Relaxed structures: SrAuGe2

Biaxial strain was applied to SrAuGe2 in the (001) plane. Positive strain is tensile. Indices refer to the conventional cell of the ordered crystal (Cmcm). The atoms and the rest of the lattice relaxed, so that the only stress is the imposed one.

SrAuGe2 (Cmcm), relaxed in PBEsol (GPAW):
{"group": "Cmcm", "cell": {"a": 4.511, "b": 18.406, "c": 4.351}, "sites": [["Au", "4c", 0, 0.3285, 0.25], ["Ge", "4c", 0, 0.2483, 0.75], ["Ge", "4c", 0, 0.4655, 0.25], ["Sr", "4c", 0, 0.1058, 0.25]]}

SrAuGe2 (Cmcm), -1% biaxial strain in the (001) plane, relaxed in r2SCAN (VASP):
{"group": "Cmcm", "cell": {"a": 4.542, "b": 18.316, "c": 4.394}, "sites": [["Au", "4c", 0, 0.3276, 0.25], ["Ge", "4c", 0, 0.2488, 0.75], ["Ge", "4c", 0, 0.4656, 0.25], ["Sr", "4c", 0, 0.1059, 0.25]]}

SrAuGe2 (Cmcm), -1% biaxial strain in the (001) plane, relaxed in PBEsol (GPAW):
{"group": "Cmcm", "cell": {"a": 4.466, "b": 18.218, "c": 4.413}, "sites": [["Au", "4c", 0, 0.3282, 0.75], ["Ge", "4c", 0, 0.2499, 0.25], ["Ge", "4c", 0, 0.4661, 0.75], ["Sr", "4c", 0, 0.1064, 0.75]]}

SrAuGe2 (Cmcm), +1% biaxial strain in the (001) plane, relaxed in r2SCAN (VASP):
{"group": "Cmcm", "cell": {"a": 4.634, "b": 18.686, "c": 4.265}, "sites": [["Au", "4c", 0, 0.328, 0.25], ["Ge", "4c", 0, 0.2462, 0.75], ["Ge", "4c", 0, 0.4637, 0.25], ["Sr", "4c", 0, 0.1048, 0.25]]}

SrAuGe2 (Cmcm), +1% biaxial strain in the (001) plane, relaxed in PBEsol (GPAW):
{"group": "Cmcm", "cell": {"a": 4.556, "b": 18.586, "c": 4.291}, "sites": [["Au", "4c", 0, 0.3287, 0.25], ["Ge", "4c", 0, 0.247, 0.75], ["Ge", "4c", 0, 0.4647, 0.25], ["Sr", "4c", 0, 0.1052, 0.25]]}

SrAuGe2 (Cmcm), +2% biaxial strain in the (001) plane, relaxed in r2SCAN (VASP):
{"group": "Cmcm", "cell": {"a": 4.68, "b": 18.871, "c": 4.213}, "sites": [["Au", "4c", 0, 0.3284, 0.75], ["Ge", "4c", 0, 0.2451, 0.25], ["Ge", "4c", 0, 0.4634, 0.75], ["Sr", "4c", 0, 0.1043, 0.75]]}

SrAuGe2 (Cmcm), +2% biaxial strain in the (001) plane, relaxed in PBEsol (GPAW):
{"group": "Cmcm", "cell": {"a": 4.601, "b": 18.77, "c": 4.229}, "sites": [["Au", "4c", 0, 0.3289, 0.75], ["Ge", "4c", 0, 0.2457, 0.25], ["Ge", "4c", 0, 0.4638, 0.75], ["Sr", "4c", 0, 0.1046, 0.75]]}

SrAuGe2 (Cmcm), +2% biaxial strain in the (001) plane, other dimensions held, relaxed in r2SCAN (VASP):
{"group": "Cmcm", "cell": {"a": 4.68, "b": 18.871, "c": 4.329}, "sites": [["Au", "4c", 0, 0.3275, 0.75], ["Ge", "4c", 0, 0.2468, 0.25], ["Ge", "4c", 0, 0.4636, 0.75], ["Sr", "4c", 0, 0.1058, 0.75]]}

SrAuGe2 (Cmcm), +2% biaxial strain in the (001) plane, other dimensions held, relaxed in PBEsol (GPAW):
{"group": "Cmcm", "cell": {"a": 4.601, "b": 18.77, "c": 4.353}, "sites": [["Au", "4c", 0, 0.3283, 0.75], ["Ge", "4c", 0, 0.2475, 0.25], ["Ge", "4c", 0, 0.4646, 0.75], ["Sr", "4c", 0, 0.1061, 0.75]]}
